Relaxed structures: TiPtGe

Films of TiPtGe with (110) faces were cut to different thicknesses. Each has the bulk's composition, and bare surfaces. Indices refer to the conventional cell of the ordered crystal (F-43m). The in-plane lattice was held at the bulk's, and all atoms relaxed.

The (110) surface of TiPtGe (F-43m), 4.2 Å film, relaxed in PBE (VASP):
6
Lattice="5.9885 0 0 0 4.2345 0 0 0 15.1169" pbc="T T F"
Ge 0.085 2.117 6.398
Pt 4.459 0 6.504
Ti 2.942 2.117 6.701
Ti 5.936 0 8.416
Pt 1.465 2.117 8.612
Ge 3.079 0 8.719

The (110) surface of TiPtGe (F-43m), 6.4 Å film, relaxed in PBE (VASP):
9
Lattice="5.9885 0 0 0 4.2345 0 0 0 17.2337" pbc="T T F"
Ge 0.023 2.117 6.414
Ti 2.978 2.117 6.529
Pt 4.463 0 6.625
Ti 0.027 0 8.617
Ge 2.951 0 8.617
Pt 1.557 2.117 8.617
Pt 4.463 0 10.609
Ti 2.978 2.117 10.705
Ge 0.023 2.117 10.82

The (110) surface of TiPtGe (F-43m), 8.5 Å film, relaxed in PBE (VASP):
12
Lattice="5.9885 0 0 0 4.2345 0 0 0 19.3506" pbc="T T F"
Ge 0.085 2.117 6.371
Pt 4.465 0 6.607
Ti 2.943 2.117 6.574
Ti 0 0 8.566
Ge 2.969 0 8.631
Pt 1.516 2.117 8.64
Pt 4.51 0 10.71
Ge 5.963 2.117 10.719
Ti 2.994 2.117 10.785
Pt 1.47 2.117 12.744
Ti 5.937 0 12.777
Ge 3.079 0 12.98

The (110) surface of TiPtGe (F-43m), 10.6 Å film, relaxed in PBE (VASP):
15
Lattice="5.9885 0 0 0 4.2345 0 0 0 21.4675" pbc="T T F"
Ge 0.004 2.117 6.438
Ti 2.966 2.117 6.547
Pt 4.461 0 6.618
Ti 0.018 0 8.593
Ge 2.979 0 8.635
Pt 1.534 2.117 8.624
Pt 4.49 0 10.734
Ge 0.004 2.117 10.734
Ti 3.02 2.117 10.734
Ge 2.979 0 12.833
Pt 1.534 2.117 12.843
Ti 0.018 0 12.875
Pt 4.461 0 14.85
Ti 2.966 2.117 14.921
Ge 0.004 2.117 15.03
